Computed properties of SrAg2GeS2Se2 (P21212)

SrAg2GeS2Se2 was built from SrAg2GeS2Se2 (C2) by rearranging the S and Se atoms into a pattern of space group P21212.

Method
The geometry is from HSE06 (VASP, 500 eV cutoff) under symmetry constraints. Values from r2SCAN (VASP) and the machine-learned potential PET-OMAD-S follow a separate relaxation.

Computing times, on virtual CPUs of a shared Intel Xeon server
Method | k-points | One run
HSE06 (VASP) | 2×2×2 | 5.6 min on 16 CPUs
r2SCAN (VASP) | 4×4×4 | 4.3 min on 8 CPUs
PBE0-1/3 (VASP) | 2×2×2 | 4.7 min on 16 CPUs
PET-OMAD-S | n/a | under 1 s on 1 CPU
One run is the wall time to compute the 16-atom cell from scratch, at fixed geometry with those k-points, plus any analysis of its bands, orbitals and charges, which differs between methods. Semilocal runs correct the energies, forces and stresses of HSE06 (VASP) for a coarse k-mesh, and a single run's time leaves them out.

The formation energy's elemental references include the S8 molecule. The HSE06 k-mesh is coarse, which can put its gap about 0.1 eV off.

Properties
Property | HSE06 | r2SCAN | PET-OMAD-S
Band gap (eV) | 1.24 | 0.65 | n/a
Formation energy (eV/atom) | −0.814 | −0.839 | −0.708
Volume per atom (Å³) | 24.59 | 24.30 | 23.26
Bulk modulus (GPa) | n/a | n/a | 42

In HSE06 the gap is direct in this ordered cell; the valence edge is mainly Ag d, S p and Se p. PBE0-1/3 typically makes a semiconductor's gap 1.1 eV too wide. The hybrid PBE0-1/3 in the program VASP disagrees on the band gap, giving 2.49 eV. PBEsol in the program GPAW disagrees on the band gap, giving 0.09 eV.

Stability
At 0 K, PET-OMAD-S finds no imaginary vibration in a supercell of 64 atoms.

Structure
The crystal is orthorhombic (P21212). Its primitive cell in POSCAR format:
SrAg2GeS2Se2
1.0
0 6.9225 0
-4.8172 0 5.3731
5.8631 0 5.2565
S Se Ge Sr Ag
4 4 2 2 4
Direct
0.7999 0.8254 0.6762
0.2999 0.6746 0.8238
0.1815 0.1746 0.6762
0.6815 0.3254 0.8238
0.3011 0.3067 0.1573
0.8011 0.1933 0.3427
0.6803 0.6933 0.1573
0.1803 0.8067 0.3427
0.9907 0 0.5166
0.4907 0.5 0.9834
0.4907 0.5 0.5054
0.9907 0 0.9946
0.9907 0.5 0.2037
0.4907 0 0.6984
0.9907 0.5 0.8016
0.4907 0 0.2963